Relaxed structures: ZrS

In ZrS, one S atom in 16 was replaced by Se or Te. All runs used one cell of 32 atoms, in which the atoms and the lattice relaxed.

ZrS (P4/nmm), relaxed in LDA (VASP):
{"group": "P4/nmm", "origin": 2, "cell": {"a": 3.566, "c": 5.358}, "sites": [["S", "2c", 0.25, 0.25, 0.2939], ["Zr", "2c", 0.25, 0.25, 0.8063]]}

Se substituting for S in ZrS (P4/nmm), 1 in 16, relaxed in LDA (VASP):
{"group": "I4mm", "cell": {"a": 10.1, "c": 10.776}, "sites": [["S", "2a", 0, 0, 0.4764], ["S", "4b", 0, 0.5, 0.4737], ["S", "8c", 0.2491, 0.2491, 0.9785], ["S", "8d", 0, 0.2489, 0.7719], ["S", "8d", 0, 0.2505, 0.2734], ["Se", "2a", 0, 0, 0.974], ["Zr", "2a", 0, 0, 0.2263], ["Zr", "2a", 0, 0, 0.7149], ["Zr", "4b", 0, 0.5, 0.221], ["Zr", "8c", 0.2491, 0.2491, 0.2219], ["Zr", "8d", 0, 0.2523, 0.5272], ["Zr", "8d", 0, 0.2591, 0.0318]]}

Te substituting for S in ZrS (P4/nmm), 1 in 16, relaxed in LDA (VASP):
{"group": "I4mm", "cell": {"a": 10.139, "c": 10.875}, "sites": [["S", "2a", 0, 0, 0.4745], ["S", "4b", 0, 0.5, 0.4684], ["S", "8c", 0.2481, 0.2481, 0.981], ["S", "8d", 0, 0.2481, 0.769], ["S", "8d", 0, 0.2509, 0.2743], ["Te", "2a", 0, 0, 0.9695], ["Zr", "2a", 0, 0, 0.2322], ["Zr", "2a", 0, 0, 0.7078], ["Zr", "4b", 0, 0.5, 0.2206], ["Zr", "8c", 0.2489, 0.2489, 0.2231], ["Zr", "8d", 0, 0.2547, 0.5258], ["Zr", "8d", 0, 0.2672, 0.0362]]}
